Crystal record: Ti2AgGa (Fm-3m)

Ti2AgGa was derived from Sc2AgGa (Fm-3m) by replacing Sc by Ti.

r2SCAN: meta-GGA DFT (our DFT code), gave the structure
PBEsol: plane-wave DFT (our DFT code), relaxed for itself
PET-MAD-S 1.6: machine-learned potential, relaxed for itself
rMS-RPBEl: meta-GGA DFT (VASP), relaxed for itself

Computing times, on virtual CPUs of a shared AMD EPYC server
Method | k-points | One run
r2SCAN (our DFT code) | 9×9×9 | 24 s on 1 CPU
r2SCAN (GPAW) | 9×9×9 | not given
PBEsol (our DFT code) | 9×9×9 | 14 s on 1 CPU
rMS-RPBEl (VASP) | 9×9×9 | not given
r2SCAN+rVV10 (VASP) | 9×9×9 | not given
HSE06 (VASP) | 5×5×5 | not given
N12-SX (VASP) | 5×5×5 | not given
PET-MAD-S 1.6 | n/a | under 1 s on 1 CPU
PBEsol+DMFT (w2dynamics) | 16×16×16 | not given
One run is the wall time to compute the 4-atom cell from scratch, at fixed geometry with those k-points, plus any analysis of its bands, orbitals and charges, which differs between methods. DMFT's k-points and times are for primitive cells, which can have fewer atoms, and one run covers its bands and all the iterations of its loop.

A machine-learned potential finds that this structure, once disturbed, distorts and gains at least 23 meV per atom. rMS-RPBEl is a regularised meta-GGA “made simple”, meant for molecules on metals.

The crystal is cubic (Fm-3m). Its primitive cell in fractional coordinates:
a, b, c = 4.527, 4.527, 4.527 Å; α, β, γ = 60°, 60°, 60°
Ti 0.25 0.25 0.25
Ti 0.75 0.75 0.75
Ga 0.5 0.5 0.5
Ag 0 0 0

At 0 K, PBEsol finds it unstable against strain.

Formation energy (eV/atom): r2SCAN gives −0.184, PBEsol gives −0.203, PET-MAD-S 1.6 gives −0.109, rMS-RPBEl gives −0.227
Volume per atom (Å³): r2SCAN gives 16.40, PBEsol gives 16.06, PET-MAD-S 1.6 gives 16.42, rMS-RPBEl gives 16.49
Highest TO phonon at Γ (cm⁻¹): PBEsol gives 232, PET-MAD-S 1.6 gives 216

It has no band gap in r2SCAN. Dynamical mean-field theory (PBEsol+DMFT in w2dynamics; U = 3.7 eV and J = 0.57 eV on Ti d) describes the paramagnet at 600 K. Such results depend on U and J. The paramagnet is a Fermi liquid. It has a mass enhancement of 1.4 and no large unscreened d moment.